Monoclinic K3NaZn2Se4 from first principles

K3NaZn2Se4 was built from K2ZnTe2 (Ibam) by replacing Te by Se, then replacing 25% of the K by Rb in an ordered pattern, then replacing Rb by Na.

We optimised the atoms and lattice with plane-wave r2SCAN, keeping the symmetry. We then ran the hybrid HSE06 on the result. For comparison we relaxed it with PBEsol and r2SCAN+rVV10+SOC.

Computing times, on virtual CPUs of a shared AMD EPYC server
Method | k-points | One run
r2SCAN | 5×5×5 | 2.4 min on 1 CPU
PBEsol | 5×5×5 | 91 s on 1 CPU
r2SCAN+rVV10+SOC | 5×5×5 | 1.9 min on 4 CPUs
RS-DDH | 3×3×3 | 59 s on 2 CPUs
HSE06 | 3×3×3 | 63 s on 2 CPUs
One run is the wall time to compute the 10-atom cell from scratch, at fixed geometry with those k-points, plus any analysis of its bands, orbitals and charges, which differs between methods. One run of RS-DDH leaves out the run for its permittivity. Semilocal runs correct the energies, forces and stresses of HSE06 for a coarse k-mesh, and a single run's time leaves them out.

The HSE06 k-mesh is coarse, which can put its gap about 0.05 eV off.

Property | Method and value
Band gap (eV) | r2SCAN gives 2.63, HSE06 gives 3.02, PBEsol gives 2.01, r2SCAN+rVV10+SOC gives 2.54
Formation energy (eV/atom) | r2SCAN gives −1.188, PBEsol gives −0.987, r2SCAN+rVV10+SOC gives −1.176
Volume per atom (Å³) | r2SCAN gives 28.09, PBEsol gives 27.48, r2SCAN+rVV10+SOC gives 27.45
Mean static permittivity | r2SCAN gives 9.8, PBEsol gives 10.5
Bulk modulus (GPa) | PBEsol gives 25
Harmonic-mean electron mass (m_e) | r2SCAN gives 0.250, HSE06 gives 0.244, PBEsol gives 0.221

In r2SCAN the gap is direct; the valence edge is mainly Se p.

At 0 K, r2SCAN finds no imaginary vibration at the zone centre.

The crystal is monoclinic (Cm). Its primitive cell in extended XYZ format, in Å:
10
Lattice="-3.417 6.4231 3.1935 3.417 -6.4231 3.1935 3.427 6.4286 -3.1935" pbc="T T T"
Na 1.169 4.684 3.193
K 2.227 1.852 0
K 1.155 8.279 0
K 2.283 -1.9 3.193
Zn 0.019 -0.018 4.786
Zn 0.019 -0.018 1.601
Se 1.235 1.491 3.193
Se 2.14 5.025 0
Se -1.976 5.1 3.193
Se 5.436 1.219 0